Relaxed structures: Hf2NiGa3

In Hf2NiGa3, a fraction x of the Hf atoms was replaced by Zr. Every composition used one cell of 12 atoms with 4 of these sites, and the atoms and the lattice relaxed.

Hf2NiGa3 (R-3m), relaxed in optPBE-vdW (VASP):
{"group": "R-3m", "cell": {"a": 5.236, "c": 12.265}, "sites": [["Ga", "9d", 0, 0.5, 0.5], ["Hf", "6c", 0, 0, 0.373], ["Ni", "3a", 0, 0, 0]]}

Hf2NiGa3 (R-3m), relaxed in HSE12s (our DFT code):
{"group": "R-3m", "cell": {"a": 5.212, "c": 12.19}, "sites": [["Ga", "9d", 0, 0.5, 0.5], ["Hf", "6c", 0, 0, 0.3731], ["Ni", "3a", 0, 0, 0]]}

Hf3ZrNi2Ga6 (R3m), relaxed in PBEsol (our DFT code):
{"group": "R3m", "cell": {"a": 5.162, "c": 24.262}, "sites": [["Ga", "9b", 0.0001, 0.5001, 0.2501], ["Ga", "9b", 0.1668, 0.3335, 0.0832], ["Hf", "3a", 0, 0, 0.3135], ["Hf", "3a", 0, 0, 0.6867], ["Hf", "3a", 0, 0, 0.8134], ["Ni", "3a", 0, 0, 0.4999], ["Ni", "3a", 0, 0, 0.9999], ["Zr", "3a", 0, 0, 0.1867]]}

HfZrNiGa3 (R3m), relaxed in r2SCAN (our DFT code):
{"group": "R3m", "cell": {"a": 5.197, "c": 12.235}, "sites": [["Ga", "9b", 0.1667, 0.3335, 0.8334], ["Hf", "3a", 0, 0, 0.3728], ["Ni", "3a", 0, 0, 0.0003], ["Zr", "3a", 0, 0, 0.6266]]}

HfZrNiGa3 (R3m), relaxed in PBEsol (our DFT code):
{"group": "R3m", "cell": {"a": 5.171, "c": 12.149}, "sites": [["Ga", "9b", 0.1667, 0.3334, 0.8334], ["Hf", "3a", 0, 0, 0.3731], ["Ni", "3a", 0, 0, 0.0003], ["Zr", "3a", 0, 0, 0.6263]]}

HfZrNiGa3 (R3m), relaxed in optPBE-vdW (VASP):
{"group": "R3m", "cell": {"a": 5.256, "c": 12.307}, "sites": [["Ga", "9b", 0.1667, 0.3334, 0.8334], ["Hf", "3a", 0, 0, 0.3729], ["Ni", "3a", 0, 0, 0.0003], ["Zr", "3a", 0, 0, 0.6264]]}

HfZrNiGa3 (R3m), relaxed in HSE12s (our DFT code):
{"group": "R3m", "cell": {"a": 5.226, "c": 12.219}, "sites": [["Ga", "9b", 0.1667, 0.3334, 0.8334], ["Hf", "3a", 0, 0, 0.373], ["Ni", "3a", 0, 0, 0.0002], ["Zr", "3a", 0, 0, 0.6265]]}

HfZrNiGa3 (R3m), relaxed in HSE06 (our DFT code):
{"group": "R3m", "cell": {"a": 5.221, "c": 12.229}, "sites": [["Ga", "9b", 0.1667, 0.3334, 0.8334], ["Hf", "3a", 0, 0, 0.3729], ["Ni", "3a", 0, 0, 0.0002], ["Zr", "3a", 0, 0, 0.6266]]}

HfZr3Ni2Ga6 (R3m), relaxed in PBEsol (our DFT code):
{"group": "R3m", "cell": {"a": 5.18, "c": 24.326}, "sites": [["Ga", "9b", 0.0002, 0.5001, 0.7502], ["Ga", "9b", 0.1667, 0.3335, 0.5832], ["Hf", "3a", 0, 0, 0.1867], ["Ni", "3a", 0, 0, 0.0001], ["Ni", "3a", 0, 0, 0.5001], ["Zr", "3a", 0, 0, 0.3131], ["Zr", "3a", 0, 0, 0.6867], ["Zr", "3a", 0, 0, 0.8132]]}

Zr2NiGa3 (R-3m), relaxed in optPBE-vdW (VASP):
{"group": "R-3m", "cell": {"a": 5.278, "c": 12.342}, "sites": [["Ga", "9d", 0, 0.5, 0.5], ["Ni", "3a", 0, 0, 0], ["Zr", "6c", 0, 0, 0.3737]]}

Zr2NiGa3 (R-3m), relaxed in HSE06 (our DFT code):
{"group": "R-3m", "cell": {"a": 5.236, "c": 12.257}, "sites": [["Ga", "9d", 0, 0.5, 0.5], ["Ni", "3a", 0, 0, 0], ["Zr", "6c", 0, 0, 0.3734]]}
